Relaxed structures: ZrCrGe

One point defect at a time was put into ZrCrGe: Zr-on-Cr antisite; Zr vacancy. The perfect cell has 27 atoms. Its lattice was held, and the atoms relaxed.

ZrCrGe (P31m), spin-polarized, relaxed in r2SCAN:
{"group": "P31m", "cell": {"a": 6.842, "c": 3.774}, "sites": [["Cr", "3c", 0, 0.2437, 0.4999], ["Ge", "1a", 0, 0, 0.9998], ["Ge", "2b", "1/3", "2/3", 0.5001], ["Zr", "3c", 0, 0.5887, 0.0001]]}

ZrCrGe (P31m), spin-polarized, relaxed in PBEsol:
{"group": "P31m", "cell": {"a": 6.75, "c": 3.661}, "sites": [["Cr", "3c", 0, 0.757, 0.5002], ["Ge", "1a", 0, 0, 0.0002], ["Ge", "2b", "1/3", "2/3", 0.4999], ["Zr", "3c", 0, 0.4092, 0.9998]]}

ZrCrGe (started in P31m), spin-polarized, relaxed in r2SCAN+rVV10:
{"group": "P-62m", "cell": {"a": 6.822, "c": 3.757}, "sites": [["Cr", "3f", 0, 0.2437, 0], ["Ge", "1b", 0, 0, 0.5], ["Ge", "2c", "1/3", "2/3", 0], ["Zr", "3g", 0, 0.5887, 0.5]]}

A neutral Zr-on-Cr antisite in ZrCrGe (P31m), 27-atom cell, spin-polarized, relaxed in r2SCAN:
27
Lattice="6.8419 0 3.7738 -3.421 5.9253 3.7738 -3.421 -5.9253 3.7738" pbc="T T T"
Cr -0.827 -1.48 1.884
Cr 1.695 -0.023 1.884
Zr -0.814 1.41 1.882
Zr -1.98 -3.475 3.754
Zr 1.455 -2.52 3.791
Zr -2.806 0.005 3.788
Zr 3.999 -0.023 3.754
Zr 1.399 2.432 3.788
Zr -2.014 3.488 3.772
Ge 0.087 -0.15 3.859
Cr -0.832 1.44 5.516
Ge -0.009 -3.949 5.674
Ge 3.425 -1.967 5.674
Ge -3.392 -1.903 5.661
Ge -3.404 1.978 5.65
Ge 3.344 1.986 5.661
Ge -0.011 3.937 5.65
Cr 2.568 -4.447 5.803
Cr -0.822 -1.448 5.782
Cr 1.665 -0.012 5.782
Zr 1.365 -2.365 7.536
Zr -2.853 0.027 7.553
Ge -0.096 0.167 7.556
Zr 1.403 2.484 7.553
Cr -0.86 -1.439 9.321
Cr 1.676 0.025 9.321
Ge 0.06 -0.105 11.217

A neutral Zr-on-Cr antisite in ZrCrGe (P31m), 27-atom cell, spin-polarized, relaxed in PBEsol:
27
Lattice="6.7498 0 3.661 -3.3749 5.8455 3.661 -3.3749 -5.8455 3.661" pbc="T T T"
Cr -0.807 -1.449 1.814
Cr 1.659 -0.026 1.814
Zr -0.815 1.411 1.826
Zr -1.962 -3.434 3.633
Zr 3.955 -0.018 3.633
Zr 1.416 -2.453 3.678
Ge 0.072 -0.126 3.743
Zr -2.757 0.008 3.683
Zr 1.372 2.391 3.683
Zr -2 3.464 3.671
Cr -0.819 1.418 5.42
Ge -0.016 -3.895 5.503
Ge -3.343 -1.876 5.493
Ge 3.381 -1.933 5.503
Ge -3.357 1.954 5.487
Ge 3.296 1.957 5.493
Ge -0.014 3.884 5.487
Cr 2.535 -4.392 5.55
Cr -0.814 -1.432 5.584
Cr 1.647 -0.011 5.584
Zr 1.346 -2.331 7.304
Zr -2.781 0.023 7.334
Ge -0.048 0.084 7.338
Zr 1.371 2.42 7.334
Cr -0.855 -1.431 9.073
Cr 1.667 0.025 9.073
Ge 0.046 -0.079 10.871

A neutral Zr-on-Cr antisite in ZrCrGe (P31m), 27-atom cell, spin-polarized, relaxed in r2SCAN+rVV10:
27
Lattice="6.8222 0 3.7566 -3.4111 5.9082 3.7566 -3.4111 -5.9082 3.7566" pbc="T T T"
Cr -0.824 -1.475 1.874
Cr 1.689 -0.024 1.874
Zr -0.812 1.407 1.873
Zr -1.974 -3.465 3.737
Zr 3.987 -0.023 3.737
Zr 1.45 -2.511 3.774
Ge 0.087 -0.15 3.842
Zr -2.797 0.005 3.771
Zr 1.395 2.425 3.771
Zr -2.009 3.479 3.753
Cr -0.829 1.436 5.494
Ge -0.009 -3.938 5.649
Ge 3.414 -1.961 5.649
Ge -3.383 -1.898 5.635
Ge -3.394 1.973 5.624
Ge 3.335 1.981 5.635
Ge -0.012 3.926 5.624
Cr 2.56 -4.434 5.772
Cr -0.82 -1.444 5.756
Cr 1.661 -0.012 5.756
Zr 1.362 -2.358 7.503
Zr -2.844 0.027 7.518
Ge -0.095 0.164 7.523
Zr 1.399 2.476 7.518
Cr -0.858 -1.436 9.279
Cr 1.672 0.026 9.279
Ge 0.06 -0.104 11.164

A neutral Zr vacancy in ZrCrGe (P31m), 27-atom cell, spin-polarized, relaxed in r2SCAN:
26
Lattice="6.8419 0 3.7738 -3.421 5.9253 3.7738 -3.421 -5.9253 3.7738" pbc="T T T"
Ge -0.021 0.036 0.024
Cr -0.843 -1.445 1.888
Cr 1.673 0.007 1.888
Cr -0.847 1.468 1.917
Zr 1.4 -2.424 3.728
Zr -1.999 -3.473 3.774
Zr -2.835 -0.009 3.762
Ge -0.01 0.018 3.764
Zr 4.007 -0.005 3.774
Zr 1.426 2.45 3.762
Zr -2.024 3.506 3.825
Ge -3.487 -1.981 5.639
Cr -0.882 -1.448 5.616
Cr 1.695 0.04 5.616
Ge 3.459 2.03 5.639
Ge 0.027 -3.924 5.661
Ge 3.385 -1.985 5.661
Cr -5.155 0.018 5.716
Cr -0.825 1.43 5.709
Ge -3.415 1.964 5.661
Ge 0.006 3.94 5.661
Cr 2.562 4.473 5.716
Ge 0.099 -0.171 7.549
Zr -2.79 -0.004 7.556
Zr 1.399 2.414 7.556
Cr -0.825 1.428 9.362

A neutral Zr vacancy in ZrCrGe (P31m), 27-atom cell, spin-polarized, relaxed in PBEsol:
26
Lattice="6.7498 0 3.661 -3.3749 5.8455 3.661 -3.3749 -5.8455 3.661" pbc="T T T"
Ge -0.018 0.031 0.024
Cr -0.843 -1.427 1.838
Cr 1.657 0.017 1.838
Cr -0.831 1.44 1.849
Zr 1.374 -2.38 3.644
Zr -2.791 0.023 3.631
Ge -0.016 0.028 3.649
Zr 1.376 2.428 3.631
Zr -1.979 -3.459 3.684
Zr 3.985 -0.016 3.684
Zr -2.002 3.467 3.688
Ge -3.484 -1.954 5.421
Cr -0.884 -1.418 5.419
Cr 1.67 0.057 5.419
Ge 3.435 2.04 5.421
Ge -3.37 1.943 5.498
Ge 0.002 3.89 5.498
Ge 0.08 -3.842 5.554
Ge 3.288 -1.99 5.554
Cr -5.1 0.024 5.557
Cr -0.81 1.403 5.559
Cr 2.53 4.429 5.557
Ge 0.124 -0.214 7.308
Zr -2.721 -0.012 7.326
Zr 1.371 2.351 7.326
Cr -0.798 1.381 9.064

A neutral Zr vacancy in ZrCrGe (P31m), 27-atom cell, spin-polarized, relaxed in r2SCAN+rVV10:
26
Lattice="6.8222 0 3.7566 -3.4111 5.9082 3.7566 -3.4111 -5.9082 3.7566" pbc="T T T"
Ge -0.02 0.035 0.025
Cr -0.843 -1.441 1.881
Cr 1.67 0.009 1.881
Cr -0.846 1.466 1.904
Zr 1.395 -2.415 3.714
Zr -2.829 -0.006 3.743
Ge -0.013 0.023 3.745
Zr 1.42 2.447 3.743
Zr -1.993 -3.466 3.759
Zr 3.998 -0.006 3.759
Zr -2.018 3.496 3.805
Ge 0.032 -3.909 5.643
Ge -3.483 -1.975 5.607
Ge 3.369 -1.982 5.643
Cr -0.881 -1.443 5.585
Cr 1.691 0.041 5.585
Ge -3.405 1.959 5.636
Ge 3.452 2.029 5.607
Ge 0.006 3.928 5.636
Cr -5.139 0.017 5.692
Cr -0.823 1.425 5.688
Cr 2.555 4.46 5.692
Ge 0.106 -0.183 7.512
Zr -2.778 -0.005 7.522
Zr 1.394 2.403 7.522
Cr -0.821 1.421 9.318
